Relaxed structures: Hf2CN

The C and N atoms of Hf2CN were arranged in different patterns on the sites that they share. All patterns used one cell of 16 atoms with 8 of these sites, and the atoms and the lattice relaxed.

Hf2CN (Pmm2), relaxed in r2SCAN-L (VASP):
{"group": "Pmm2", "cell": {"a": 4.579, "b": 4.583, "c": 9.16}, "sites": [["C", "1a", 0, 0, 0.2523], ["C", "1b", 0, 0.5, 0.5022], ["C", "1b", 0, 0.5, 0.998], ["C", "1c", 0.5, 0, 0.9978], ["Hf", "1a", 0, 0, 0.0015], ["Hf", "1a", 0, 0, 0.4976], ["Hf", "1b", 0, 0.5, 0.2491], ["Hf", "1b", 0, 0.5, 0.7503], ["Hf", "1c", 0.5, 0, 0.2468], ["Hf", "1c", 0.5, 0, 0.7541], ["Hf", "1d", 0.5, 0.5, 0.0001], ["Hf", "1d", 0.5, 0.5, 0.5001], ["N", "1a", 0, 0, 0.7476], ["N", "1c", 0.5, 0, 0.5027], ["N", "1d", 0.5, 0.5, 0.2526], ["N", "1d", 0.5, 0.5, 0.7471]]}

Hf2CN (Pmm2), relaxed in LDA (SIESTA):
{"group": "Pmm2", "cell": {"a": 4.519, "b": 4.522, "c": 9.038}, "sites": [["C", "1a", 0, 0, 0.2519], ["C", "1b", 0, 0.5, 0.5017], ["C", "1b", 0, 0.5, 0.9984], ["C", "1c", 0.5, 0, 0.9981], ["Hf", "1a", 0, 0, 0.0009], ["Hf", "1a", 0, 0, 0.4984], ["Hf", "1b", 0, 0.5, 0.2494], ["Hf", "1b", 0, 0.5, 0.7502], ["Hf", "1c", 0.5, 0, 0.2477], ["Hf", "1c", 0.5, 0, 0.7531], ["Hf", "1d", 0.5, 0.5, 0.0002], ["Hf", "1d", 0.5, 0.5, 0.5001], ["N", "1a", 0, 0, 0.7481], ["N", "1c", 0.5, 0, 0.5021], ["N", "1d", 0.5, 0.5, 0.252], ["N", "1d", 0.5, 0.5, 0.7478]]}

Hf2CN (I41/amd), relaxed in r2SCAN (VASP):
{"group": "I4_1/amd", "origin": 2, "cell": {"a": 4.57, "c": 9.164}, "sites": [["C", "4a", 0, 0.25, 0.875], ["Hf", "8e", 0, 0.25, 0.1223], ["N", "4b", 0, 0.25, 0.375]]}

Hf2CN (I41/amd), relaxed in r2SCAN-L (VASP):
{"group": "I4_1/amd", "origin": 2, "cell": {"a": 4.577, "c": 9.177}, "sites": [["C", "4a", 0, 0.25, 0.875], ["Hf", "8e", 0, 0.25, 0.1223], ["N", "4b", 0, 0.25, 0.375]]}

Hf2CN (P4/mmm), relaxed in r2SCAN-L (VASP):
{"group": "P4/mmm", "cell": {"a": 3.243, "c": 4.566}, "sites": [["C", "1a", 0, 0, 0], ["Hf", "1b", 0, 0, 0.5], ["Hf", "1c", 0.5, 0.5, 0], ["N", "1d", 0.5, 0.5, 0.5]]}

Hf2CN (P4/nmm), relaxed in r2SCAN (VASP):
{"group": "P4/nmm", "origin": 2, "cell": {"a": 3.232, "c": 9.172}, "sites": [["C", "2c", 0.25, 0.25, 0.3707], ["Hf", "2c", 0.25, 0.25, 0.1297], ["Hf", "2c", 0.25, 0.25, 0.6222], ["N", "2c", 0.25, 0.25, 0.8799]]}

Hf2CN (P4/nmm), relaxed in PBEsol (VASP):
{"group": "P4/nmm", "origin": 2, "cell": {"a": 3.215, "c": 9.121}, "sites": [["C", "2c", 0.25, 0.25, 0.3712], ["Hf", "2c", 0.25, 0.25, 0.1286], ["Hf", "2c", 0.25, 0.25, 0.6231], ["N", "2c", 0.25, 0.25, 0.879]]}

Hf2CN (P4/nmm), relaxed in r2SCAN-L (VASP):
{"group": "P4/nmm", "origin": 2, "cell": {"a": 3.237, "c": 9.185}, "sites": [["C", "2c", 0.25, 0.25, 0.3708], ["Hf", "2c", 0.25, 0.25, 0.1296], ["Hf", "2c", 0.25, 0.25, 0.6222], ["N", "2c", 0.25, 0.25, 0.8799]]}
